Li2SrTaNbO7 (I4mm)

Li2SrTaNbO7 was built from Li2SrNb2O7 (I4/mmm) by making a 1 + 1 superlattice of Nb and Ta (001) planes.

We optimised the atoms and lattice with plane-wave PBEsol in VASP, keeping the symmetry. We then ran the hybrid PBE0@PBE (GPAW) on the result. For comparison we relaxed it with the machine-learned potential SevenNet-l3i5.

Computing times, on virtual CPUs of a shared server
Method | k-points | One run
PBEsol (VASP) | 6×6×6 | not given
PBE0@PBE (GPAW) | 3×3×3 | 6.2 min on 4 CPUs
SevenNet-l3i5 | n/a | under 1 s on 1 CPU
One run is the wall time to compute the 12-atom cell from scratch, at fixed geometry with those k-points, plus any analysis of its bands, orbitals and charges, which differs between methods.

The PBE0@PBE k-mesh misses a band edge, which was reached by a step of 0.21 eV along the PBEsol bands.

data_Li2SrTaNbO7
_symmetry_space_group_name_H-M 'I4mm'
_symmetry_Int_Tables_number 107
_cell_length_a 3.947
_cell_length_b 3.947
_cell_length_c 18.085
_cell_angle_alpha 90
_cell_angle_beta 90
_cell_angle_gamma 90
loop_
_atom_site_label
_atom_site_fract_x
_atom_site_fract_y
_atom_site_fract_z
Li1 0 0.5 0.2501
O1 0 0.5 0.1045
O2 0 0 0.7186
O3 0 0.5 0.3952
O4 0 0 0.2806
O5 0 0 0.4998
Sr1 0 0 0.0007
Ta1 0 0 0.385
Nb1 0 0 0.6155

Li has 4 O at 2.05 Å; Ta has 6 O at 1.89 to 2.08 Å; Nb has 6 O at 1.86 to 2.09 Å.

At 0 K, SevenNet-l3i5 finds it unstable, with imaginary vibration in a supercell of 48 atoms (down to 86i cm⁻¹).

Band gap (eV): PBEsol gives 1.59, PBE0@PBE gives 4.25
Formation energy (eV/atom): PBEsol gives −2.842, SevenNet-l3i5 gives −2.707
Volume per atom (Å³): PBEsol gives 11.74, SevenNet-l3i5 gives 12.34
Harmonic-mean electron mass (m_e): PBEsol gives 0.425
Harmonic-mean hole mass (m_e): PBEsol gives 1.55

In PBEsol the gap is indirect; the valence edge is mainly O p; the conduction edge is mainly Nb d. mBJ in the program VASP has no result, as it failed a test of convergence.